Relaxed structures: GeSiO4

In GeSiO4, every Ge atom was replaced by Ti, Sn or Hf. Each began in the structure of GeSiO4, and the atoms and the lattice relaxed within its symmetry.

HfSiO4 (C2), relaxed in PBEsol (doubtful):
{"group": "C2", "cell": {"a": 9.185, "b": 5.338, "c": 9.792, "beta": 91.81}, "sites": [["Hf", "4c", 0.1658, 0.4744, 0.0841], ["O", "2a", 0, 0.3052, 0], ["O", "2b", 0, 0.5312, 0.5], ["O", "4c", 0.1603, 0.5212, 0.281], ["O", "4c", 0.1729, 0.7757, 0.9753], ["O", "4c", 0.2497, 0.7817, 0.4962], ["Si", "4c", 0.1653, 0.5288, 0.4463]]}

SnSiO4 (C2), held on the lattice of GeSiO4, relaxed in PBEsol:
{"group": "C2", "cell": {"a": 8.913, "b": 5.043, "c": 8.423, "beta": 90.95}, "sites": [["O", "2a", 0, 0.2049, 0], ["O", "2b", 0, 0.4787, 0.5], ["O", "4c", 0.1563, 0.667, 0.258], ["O", "4c", 0.1727, 0.6667, 0.8983], ["O", "4c", 0.2219, 0.8251, 0.5462], ["Si", "4c", 0.1638, 0.5752, 0.4422], ["Sn", "4c", 0.1665, 0.4242, 0.0799]]}
